Relaxed structures: Cd2Hg3ZnS6

One point defect at a time was put into Cd2Hg3ZnS6: S vacancy (site 5 of 6); Cd-on-Zn antisite; Hg vacancy (site 2 of 3). The perfect cell has 48 atoms. Its lattice was held, and the atoms relaxed.

Cd2Hg3ZnS6 (P3m1), relaxed in r2SCAN:
{"group": "P3m1", "cell": {"a": 4.109, "c": 20.288}, "sites": [["Cd", "1a", 0, 0, 0.5039], ["Cd", "1c", "2/3", "1/3", 0.991], ["Hg", "1a", 0, 0, 0.1605], ["Hg", "1c", "2/3", "1/3", 0.3323], ["Hg", "1c", "2/3", "1/3", 0.6728], ["S", "1a", 0, 0, 0.0348], ["S", "1a", 0, 0, 0.3786], ["S", "1a", 0, 0, 0.7189], ["S", "1c", "2/3", "1/3", 0.2067], ["S", "1c", "2/3", "1/3", 0.5472], ["S", "1c", "2/3", "1/3", 0.8654], ["Zn", "1a", 0, 0, 0.8339]]}

Cd2Hg3ZnS6 (P3m1), relaxed in r2SCAN+D4:
{"group": "P3m1", "cell": {"a": 4.091, "c": 20.227}, "sites": [["Cd", "1a", 0, 0, 0.4962], ["Cd", "1c", "2/3", "1/3", 0.0091], ["Hg", "1a", 0, 0, 0.8397], ["Hg", "1c", "2/3", "1/3", 0.3272], ["Hg", "1c", "2/3", "1/3", 0.6679], ["S", "1a", 0, 0, 0.2809], ["S", "1a", 0, 0, 0.6212], ["S", "1a", 0, 0, 0.9653], ["S", "1c", "2/3", "1/3", 0.1346], ["S", "1c", "2/3", "1/3", 0.4527], ["S", "1c", "2/3", "1/3", 0.7932], ["Zn", "1a", 0, 0, 0.166]]}

A neutral S vacancy (site 5 of 6) in Cd2Hg3ZnS6 (P3m1), 48-atom cell, relaxed in r2SCAN:
{"group": "P3m1", "cell": {"a": 8.218, "c": 20.288}, "sites": [["Cd", "1a", 0, 0, 0.4955], ["Cd", "1b", "1/3", "2/3", 0.0056], ["Cd", "3d", 0.3521, 0.1761, 0.0041], ["Cd", "3d", 0.5007, 0.0014, 0.4993], ["Hg", "1a", 0, 0, 0.9096], ["Hg", "1b", "1/3", "2/3", 0.3284], ["Hg", "1b", "1/3", "2/3", 0.6687], ["Hg", "3d", 0.3257, 0.1629, 0.6746], ["Hg", "3d", 0.3345, 0.1672, 0.3268], ["Hg", "3d", 0.5109, 0.0218, 0.8213], ["S", "1a", 0, 0, 0.2789], ["S", "1a", 0, 0, 0.6205], ["S", "1b", "1/3", "2/3", 0.1315], ["S", "1b", "1/3", "2/3", 0.4539], ["S", "1b", "1/3", "2/3", 0.7937], ["S", "3d", 0.0005, 0.5003, 0.2784], ["S", "3d", 0.0042, 0.5021, 0.9587], ["S", "3d", 0.297, 0.1485, 0.8007], ["S", "3d", 0.3306, 0.1653, 0.1293], ["S", "3d", 0.3348, 0.1674, 0.4522], ["S", "3d", 0.5026, 0.0053, 0.6246], ["Zn", "1a", 0, 0, 0.1642], ["Zn", "3d", 0.0025, 0.5013, 0.1635]]}

A neutral S vacancy (site 5 of 6) in Cd2Hg3ZnS6 (P3m1), 48-atom cell, relaxed in PBEsol:
{"group": "P3m1", "cell": {"a": 8.151, "c": 20.091}, "sites": [["Cd", "1a", 0, 0, 0.496], ["Cd", "1b", "1/3", "2/3", 0.0056], ["Cd", "3d", 0.3433, 0.1716, 0.0023], ["Cd", "3d", 0.5008, 0.0015, 0.4995], ["Hg", "1a", 0, 0, 0.9039], ["Hg", "1b", "1/3", "2/3", 0.3279], ["Hg", "1b", "1/3", "2/3", 0.667], ["Hg", "3d", 0.3256, 0.1628, 0.6753], ["Hg", "3d", 0.3346, 0.1673, 0.3266], ["Hg", "3d", 0.5086, 0.0172, 0.8245], ["S", "1a", 0, 0, 0.2793], ["S", "1a", 0, 0, 0.6215], ["S", "1b", "1/3", "2/3", 0.1314], ["S", "1b", "1/3", "2/3", 0.454], ["S", "1b", "1/3", "2/3", 0.7928], ["S", "3d", 0.0003, 0.5002, 0.2784], ["S", "3d", 0.0042, 0.5021, 0.9587], ["S", "3d", 0.2973, 0.1487, 0.8019], ["S", "3d", 0.3302, 0.1651, 0.1284], ["S", "3d", 0.3347, 0.1673, 0.4524], ["S", "3d", 0.5032, 0.0064, 0.6253], ["Zn", "1a", 0, 0, 0.1637], ["Zn", "3d", 0.0014, 0.5007, 0.1625]]}

A neutral S vacancy (site 5 of 6) in Cd2Hg3ZnS6 (P3m1), 48-atom cell, relaxed in r2SCAN+D4:
{"group": "P3m1", "cell": {"a": 8.182, "c": 20.227}, "sites": [["Cd", "1a", 0, 0, 0.4954], ["Cd", "1b", "1/3", "2/3", 0.0053], ["Cd", "3d", 0.3476, 0.1738, 0.0035], ["Cd", "3d", 0.5007, 0.0015, 0.4997], ["Hg", "1a", 0, 0, 0.9085], ["Hg", "1b", "1/3", "2/3", 0.3285], ["Hg", "1b", "1/3", "2/3", 0.6686], ["Hg", "3d", 0.325, 0.1625, 0.6753], ["Hg", "3d", 0.3348, 0.1674, 0.3268], ["Hg", "3d", 0.5107, 0.0213, 0.8222], ["S", "1a", 0, 0, 0.2788], ["S", "1a", 0, 0, 0.6204], ["S", "1b", "1/3", "2/3", 0.1312], ["S", "1b", "1/3", "2/3", 0.454], ["S", "1b", "1/3", "2/3", 0.7937], ["S", "3d", 0.0006, 0.5003, 0.278], ["S", "3d", 0.0039, 0.5019, 0.9585], ["S", "3d", 0.2954, 0.1477, 0.8014], ["S", "3d", 0.3303, 0.1652, 0.1289], ["S", "3d", 0.3351, 0.1675, 0.4521], ["S", "3d", 0.503, 0.0059, 0.6249], ["Zn", "1a", 0, 0, 0.164], ["Zn", "3d", 0.0022, 0.5011, 0.1629]]}

A neutral Cd-on-Zn antisite in Cd2Hg3ZnS6 (P3m1), 48-atom cell, relaxed in r2SCAN:
{"group": "P3m1", "cell": {"a": 8.218, "c": 20.288}, "sites": [["Cd", "1a", 0, 0, 0.1643], ["Cd", "1a", 0, 0, 0.495], ["Cd", "1b", "1/3", "2/3", 0.0096], ["Cd", "3d", 0.0005, 0.5002, 0.4974], ["Cd", "3d", 0.3385, 0.1692, 0.0066], ["Hg", "1a", 0, 0, 0.842], ["Hg", "1b", "1/3", "2/3", 0.3281], ["Hg", "1b", "1/3", "2/3", 0.6665], ["Hg", "3d", 0.0005, 0.5002, 0.8375], ["Hg", "3d", 0.3311, 0.1655, 0.668], ["Hg", "3d", 0.3382, 0.1691, 0.3287], ["S", "1a", 0, 0, 0.289], ["S", "1a", 0, 0, 0.6206], ["S", "1a", 0, 0, 0.9673], ["S", "1b", "1/3", "2/3", 0.135], ["S", "1b", "1/3", "2/3", 0.4536], ["S", "1b", "1/3", "2/3", 0.7921], ["S", "3d", 0.0006, 0.5003, 0.2813], ["S", "3d", 0.0027, 0.5014, 0.9633], ["S", "3d", 0.3311, 0.1656, 0.7934], ["S", "3d", 0.3351, 0.1676, 0.4543], ["S", "3d", 0.3511, 0.1756, 0.1319], ["S", "3d", 0.5005, 0.001, 0.6224], ["Zn", "3d", 0.5009, 0.0018, 0.1661]]}

A neutral Cd-on-Zn antisite in Cd2Hg3ZnS6 (P3m1), 48-atom cell, relaxed in PBEsol:
{"group": "P3m1", "cell": {"a": 8.151, "c": 20.091}, "sites": [["Cd", "1a", 0, 0, 0.1641], ["Cd", "1a", 0, 0, 0.4953], ["Cd", "1b", "1/3", "2/3", 0.0095], ["Cd", "3d", 0.0004, 0.5002, 0.4974], ["Cd", "3d", 0.338, 0.169, 0.0065], ["Hg", "1a", 0, 0, 0.8413], ["Hg", "1b", "1/3", "2/3", 0.3281], ["Hg", "1b", "1/3", "2/3", 0.6664], ["Hg", "3d", 0.0005, 0.5003, 0.8375], ["Hg", "3d", 0.3314, 0.1657, 0.6677], ["Hg", "3d", 0.3379, 0.1689, 0.3286], ["S", "1a", 0, 0, 0.2891], ["S", "1a", 0, 0, 0.621], ["S", "1a", 0, 0, 0.9669], ["S", "1b", "1/3", "2/3", 0.1352], ["S", "1b", "1/3", "2/3", 0.4537], ["S", "1b", "1/3", "2/3", 0.7921], ["S", "3d", 0.0006, 0.5003, 0.2817], ["S", "3d", 0.0027, 0.5014, 0.9634], ["S", "3d", 0.3315, 0.1657, 0.7934], ["S", "3d", 0.3349, 0.1675, 0.4544], ["S", "3d", 0.3507, 0.1753, 0.132], ["S", "3d", 0.5005, 0.0009, 0.6225], ["Zn", "3d", 0.5007, 0.0014, 0.166]]}

A neutral Cd-on-Zn antisite in Cd2Hg3ZnS6 (P3m1), 48-atom cell, relaxed in r2SCAN+D4:
{"group": "P3m1", "cell": {"a": 8.182, "c": 20.227}, "sites": [["Cd", "1a", 0, 0, 0.1642], ["Cd", "1a", 0, 0, 0.4948], ["Cd", "1b", "1/3", "2/3", 0.0098], ["Cd", "3d", 0.0004, 0.5002, 0.4976], ["Cd", "3d", 0.3388, 0.1694, 0.0068], ["Hg", "1a", 0, 0, 0.8427], ["Hg", "1b", "1/3", "2/3", 0.3284], ["Hg", "1b", "1/3", "2/3", 0.6664], ["Hg", "3d", 0.0005, 0.5002, 0.8375], ["Hg", "3d", 0.3307, 0.1653, 0.6682], ["Hg", "3d", 0.3384, 0.1692, 0.3287], ["S", "1a", 0, 0, 0.2889], ["S", "1a", 0, 0, 0.6203], ["S", "1a", 0, 0, 0.9676], ["S", "1b", "1/3", "2/3", 0.135], ["S", "1b", "1/3", "2/3", 0.4537], ["S", "1b", "1/3", "2/3", 0.7919], ["S", "3d", 0.0009, 0.5005, 0.2811], ["S", "3d", 0.0029, 0.5014, 0.9632], ["S", "3d", 0.3308, 0.1654, 0.7934], ["S", "3d", 0.3352, 0.1676, 0.4541], ["S", "3d", 0.3513, 0.1756, 0.1319], ["S", "3d", 0.5007, 0.0013, 0.6223], ["Zn", "3d", 0.5008, 0.0015, 0.166]]}

A neutral Hg vacancy (site 2 of 3) in Cd2Hg3ZnS6 (P3m1), 48-atom cell, relaxed in r2SCAN:
{"group": "P3m1", "cell": {"a": 8.218, "c": 20.288}, "sites": [["Cd", "1a", 0, 0, 0.4966], ["Cd", "1b", "1/3", "2/3", 0.004], ["Cd", "3d", 0.319, 0.1595, 0.0056], ["Cd", "3d", 0.5003, 0.0005, 0.4983], ["Hg", "1b", "1/3", "2/3", 0.3276], ["Hg", "1b", "1/3", "2/3", 0.6711], ["Hg", "3d", 0.3306, 0.1653, 0.676], ["Hg", "3d", 0.3343, 0.1671, 0.3265], ["Hg", "3d", 0.5078, 0.0156, 0.8362], ["S", "1a", 0, 0, 0.2809], ["S", "1a", 0, 0, 0.6218], ["S", "1a", 0, 0, 0.9559], ["S", "1b", "1/3", "2/3", 0.1318], ["S", "1b", "1/3", "2/3", 0.4539], ["S", "1b", "1/3", "2/3", 0.7958], ["S", "3d", 0.0008, 0.5004, 0.2802], ["S", "3d", 0.3126, 0.1563, 0.7977], ["S", "3d", 0.3331, 0.1666, 0.1331], ["S", "3d", 0.3342, 0.1671, 0.453], ["S", "3d", 0.5014, 0.0027, 0.624], ["S", "3d", 0.5016, 0.0031, 0.9635], ["Zn", "1a", 0, 0, 0.1644], ["Zn", "3d", 0, 0.5, 0.1636]]}

A neutral Hg vacancy (site 2 of 3) in Cd2Hg3ZnS6 (P3m1), 48-atom cell, relaxed in PBEsol:
{"group": "P3m1", "cell": {"a": 8.151, "c": 20.091}, "sites": [["Cd", "1a", 0, 0, 0.4968], ["Cd", "1b", "1/3", "2/3", 0.0037], ["Cd", "3d", 0.3181, 0.159, 0.0053], ["Cd", "3d", 0.5002, 0.0004, 0.4986], ["Hg", "1b", "1/3", "2/3", 0.3275], ["Hg", "1b", "1/3", "2/3", 0.671], ["Hg", "3d", 0.3307, 0.1653, 0.6759], ["Hg", "3d", 0.3343, 0.1671, 0.3266], ["Hg", "3d", 0.5077, 0.0155, 0.8359], ["S", "1a", 0, 0, 0.2813], ["S", "1a", 0, 0, 0.6222], ["S", "1a", 0, 0, 0.9542], ["S", "1b", "1/3", "2/3", 0.1317], ["S", "1b", "1/3", "2/3", 0.454], ["S", "1b", "1/3", "2/3", 0.796], ["S", "3d", 0.0007, 0.5003, 0.2805], ["S", "3d", 0.3108, 0.1554, 0.7981], ["S", "3d", 0.333, 0.1665, 0.1329], ["S", "3d", 0.3342, 0.1671, 0.4532], ["S", "3d", 0.5014, 0.0028, 0.6244], ["S", "3d", 0.5017, 0.0034, 0.9634], ["Zn", "1a", 0, 0, 0.1642], ["Zn", "3d", 0.0001, 0.5, 0.1633]]}

A neutral Hg vacancy (site 2 of 3) in Cd2Hg3ZnS6 (P3m1), 48-atom cell, relaxed in r2SCAN+D4:
{"group": "P3m1", "cell": {"a": 8.182, "c": 20.227}, "sites": [["Cd", "1a", 0, 0, 0.4964], ["Cd", "1b", "1/3", "2/3", 0.0038], ["Cd", "3d", 0.318, 0.159, 0.0054], ["Cd", "3d", 0.5004, 0.0008, 0.4987], ["Hg", "1b", "1/3", "2/3", 0.328], ["Hg", "1b", "1/3", "2/3", 0.6711], ["Hg", "3d", 0.3297, 0.1648, 0.6768], ["Hg", "3d", 0.3346, 0.1673, 0.3266], ["Hg", "3d", 0.5081, 0.0163, 0.836], ["S", "1a", 0, 0, 0.2807], ["S", "1a", 0, 0, 0.6215], ["S", "1a", 0, 0, 0.9542], ["S", "1b", "1/3", "2/3", 0.1316], ["S", "1b", "1/3", "2/3", 0.4541], ["S", "1b", "1/3", "2/3", 0.7958], ["S", "3d", 0.001, 0.5005, 0.2799], ["S", "3d", 0.3091, 0.1546, 0.7985], ["S", "3d", 0.3329, 0.1665, 0.1328], ["S", "3d", 0.3344, 0.1672, 0.4528], ["S", "3d", 0.5017, 0.0034, 0.6243], ["S", "3d", 0.5017, 0.0034, 0.9634], ["Zn", "1a", 0, 0, 0.1643], ["Zn", "3d", 0.0001, 0.5001, 0.1632]]}
